Monoclinic NaScZn4P4 from first principles

NaScZn4P4 was built from NaScZn4N4 (P2/m; itself made from CaZn2N2 by substitution) by replacing N by P.

Method
The geometry is from PBEsol (420 eV cutoff) under symmetry constraints. Single-point runs followed with the hybrid HSE06. Values from the machine-learned potential PET-OMat-S and r2SCAN follow a separate relaxation.

Computing times, on virtual CPUs of a shared Intel Xeon (Granite Rapids) server
Method | k-points | One run
PBEsol | 4×7×4 | 88 s on 1 CPU
r2SCAN | 4×7×4 | 43 s on 1 CPU
HSE06 | 2×4×2 | 4.4 min on 1 CPU
PET-OMat-S | n/a | under 1 s on 1 CPU
One run is the wall time to compute the 10-atom cell from scratch, at fixed geometry with those k-points, plus any analysis of its bands, orbitals and charges, which differs between methods.

The formation energy's elemental references include orthorhombic P.

Structure
The crystal is monoclinic (P2/m). Its primitive cell in POSCAR format:
NaScZn4P4
1.0
-0.0667 0 -6.4706
0 3.9168 0
6.8342 0 0.0639
P Na Sc Zn
4 1 1 4
Direct
0.2656 0.5 0.1557
0.765 0 0.3233
0.235 0 0.6767
0.7344 0.5 0.8443
0.5 0.5 0.5
0.5 0 0
0.8764 0.5 0.168
0.1497 0 0.3347
0.8503 0 0.6653
0.1236 0.5 0.832

Stability
At 0 K, PBEsol finds no imaginary vibration at the zone centre.

Properties
Property | PBEsol | HSE06 | PET-OMat-S | r2SCAN
Band gap (eV) | 0.00 | 0.66 | n/a | 0.31
Formation energy (eV/atom) | −0.535 | n/a | −0.538 | −0.656
Volume per atom (Å³) | 17.32 | n/a | 18.14 | 17.73
Bulk modulus (GPa) | 77 | n/a | 69 | 77
Harmonic-mean electron mass (m_e) | n/a | n/a | n/a | 0.356
Harmonic-mean hole mass (m_e) | n/a | n/a | n/a | 0.23
Shear modulus (GPa) | n/a | n/a | 44 | 51
Debye temperature from elasticity (K) | n/a | n/a | 408 | 436
Highest TO phonon at Γ (cm⁻¹) | 337 | n/a | 330 | 343

It has no band gap in PBEsol.